ZrTaGa (P4/nmm)

ZrTaGa was derived from ScTaGa (P4/nmm) by replacing Sc by Zr.

r2SCAN: meta-GGA DFT (our DFT code), gave the structure
PBEsol: plane-wave DFT (our DFT code), relaxed for itself

Computing times, on virtual CPUs of a shared AMD EPYC server
Method | k-points | One run
r2SCAN (our DFT code) | 9×9×5 | 36 s on 1 CPU
PBEsol (our DFT code) | 9×9×5 | 18 s on 1 CPU
r2SCAN+rVV10 (VASP) | 9×9×5 | not given
TM (VASP) | 9×9×5 | not given
HSE06 (our DFT code) | 7×7×4 | 76 s on 2 CPUs
HSE12s (our DFT code) | 7×7×4 | 69 s on 2 CPUs
One run is the wall time to compute the 6-atom cell from scratch, at fixed geometry with those k-points, plus any analysis of its bands, orbitals and charges, which differs between methods.

A machine-learned potential finds that this structure, once disturbed, distorts and gains at least 6 meV per atom. The plasma energy is the unscreened one, from the bands' slopes on the Fermi surface, which was sampled on a fine grid of its own, and not on the k-mesh. It is not the plasmon's energy, which is shifted by transitions between bands. Among metals that have been measured, Drude fits to optical data mostly come within 10% of such values for simple and noble metals. They are up to about 40% lower for transition metals and their compounds, and lower still for strongly correlated ones. The mean over directions is a root mean square, and can be far from the value in any one direction: here the values in the basal plane and along c differ by a factor of up to 1.7. Spin-orbit coupling can matter with Ta: in tests on metals with 5d elements, it lowered the plasma energy by 5% typically and 17% at most. The product ρλ of resistivity and mean free path follows from the Fermi surface alone, which was sampled on a fine grid of its own, and not on the k-mesh. It assumes one mean free path λ for all electrons, and gives neither ρ nor λ by itself. The smaller it is, the less resistivity a thin film's or wire's surfaces add. As a guide to real films it is rough: among metals that have been measured, fits to resistivity against thickness match it for some, and are larger for most, at times tenfold. The mean over directions is a harmonic one, and can be far from the value in any one direction: here the values in the basal plane and along c differ by a factor of up to 2.4. Spin-orbit coupling can matter with Ta: in tests on W and Pt, it raised ρλ by 10 to 25%.

Tetragonal, P4/nmm (No. 129, origin choice 1), with a = 3.885 Å, c = 7.540 Å
Zr 2c (1/2, 0, 0.353)
Ga 2c (0, 1/2, 0.267)
Ta 2a (0, 0, 0)

Property | Method and value
Formation energy (eV/atom) | r2SCAN gives −0.462, PBEsol gives −0.424
Volume per atom (Å³) | r2SCAN gives 18.97, PBEsol gives 18.50
Drude plasma energy (mean over directions), in eV | r2SCAN gives 4.62, PBEsol gives 4.57
Resistivity times mean free path, ρλ (mean over directions), in 10⁻¹⁶ Ω m² | r2SCAN gives 10.9, PBEsol gives 11.1

It has no band gap in r2SCAN, and the states at the Fermi level are mainly Zr d and Ta d. It has none in HSE06 or HSE12s either.

At 0 K, PBEsol finds almost no stiffness against one strain.